Relaxed structures: HfAu2In

In HfAu2In, every In atom was replaced by Mg or Ga. Each began in the structure of HfAu2In, and the atoms and the lattice relaxed within its symmetry.

HfAu2In (P4/mmm), relaxed in PBEsol (our DFT code):
{"group": "P4/mmm", "cell": {"a": 3.215, "c": 7.397}, "sites": [["Au", "2g", 0, 0, 0.2407], ["Hf", "1c", 0.5, 0.5, 0], ["In", "1d", 0.5, 0.5, 0.5]]}

HfAu2In (P4/mmm), relaxed in r2SCAN-L (VASP):
{"group": "P4/mmm", "cell": {"a": 3.263, "c": 7.512}, "sites": [["Au", "2g", 0, 0, 0.2357], ["Hf", "1c", 0.5, 0.5, 0], ["In", "1d", 0.5, 0.5, 0.5]]}

HfAu2In (P4/mmm), relaxed in r2SCAN+SOC (our DFT code):
{"group": "P4/mmm", "cell": {"a": 3.244, "c": 7.393}, "sites": [["Au", "2g", 0, 0, 0.2388], ["Hf", "1c", 0.5, 0.5, 0], ["In", "1d", 0.5, 0.5, 0.5]]}

HfAu2In (P4/mmm), relaxed in HSE06 (our DFT code):
{"group": "P4/mmm", "cell": {"a": 3.314, "c": 7.18}, "sites": [["Au", "2g", 0, 0, 0.2382], ["Hf", "1c", 0.5, 0.5, 0], ["In", "1d", 0.5, 0.5, 0.5]]}

HfAu2Mg (P4/mmm), relaxed in PBEsol (our DFT code):
{"group": "P4/mmm", "cell": {"a": 3.184, "c": 7.136}, "sites": [["Au", "2g", 0, 0, 0.2564], ["Hf", "1c", 0.5, 0.5, 0], ["Mg", "1d", 0.5, 0.5, 0.5]]}

HfAu2Mg (P4/mmm), relaxed in r2SCAN-L (VASP):
{"group": "P4/mmm", "cell": {"a": 3.227, "c": 7.144}, "sites": [["Au", "2g", 0, 0, 0.2565], ["Hf", "1c", 0.5, 0.5, 0], ["Mg", "1d", 0.5, 0.5, 0.5]]}

HfAu2Mg (P4/mmm), relaxed in r2SCAN+SOC (our DFT code):
{"group": "P4/mmm", "cell": {"a": 3.221, "c": 7.065}, "sites": [["Au", "2g", 0, 0, 0.2555], ["Hf", "1c", 0.5, 0.5, 0], ["Mg", "1d", 0.5, 0.5, 0.5]]}

HfAu2Mg (P4/mmm), relaxed in HSE06 (our DFT code):
{"group": "P4/mmm", "cell": {"a": 3.209, "c": 7.24}, "sites": [["Au", "2g", 0, 0, 0.255], ["Hf", "1c", 0.5, 0.5, 0], ["Mg", "1d", 0.5, 0.5, 0.5]]}

HfAu2Ga (P4/mmm), relaxed in PBEsol (our DFT code):
{"group": "P4/mmm", "cell": {"a": 3.15, "c": 7.11}, "sites": [["Au", "2g", 0, 0, 0.2614], ["Ga", "1d", 0.5, 0.5, 0.5], ["Hf", "1c", 0.5, 0.5, 0]]}

HfAu2Ga (P4/mmm), relaxed in r2SCAN-L (VASP):
{"group": "P4/mmm", "cell": {"a": 3.204, "c": 7.185}, "sites": [["Au", "2g", 0, 0, 0.2553], ["Ga", "1d", 0.5, 0.5, 0.5], ["Hf", "1c", 0.5, 0.5, 0]]}

HfAu2Ga (P4/mmm), relaxed in r2SCAN+SOC (our DFT code):
{"group": "P4/mmm", "cell": {"a": 3.188, "c": 7.064}, "sites": [["Au", "2g", 0, 0, 0.2592], ["Ga", "1d", 0.5, 0.5, 0.5], ["Hf", "1c", 0.5, 0.5, 0]]}

HfAu2Ga (P4/mmm), relaxed in HSE06 (our DFT code):
{"group": "P4/mmm", "cell": {"a": 3.267, "c": 6.877}, "sites": [["Au", "2g", 0, 0, 0.2554], ["Ga", "1d", 0.5, 0.5, 0.5], ["Hf", "1c", 0.5, 0.5, 0]]}
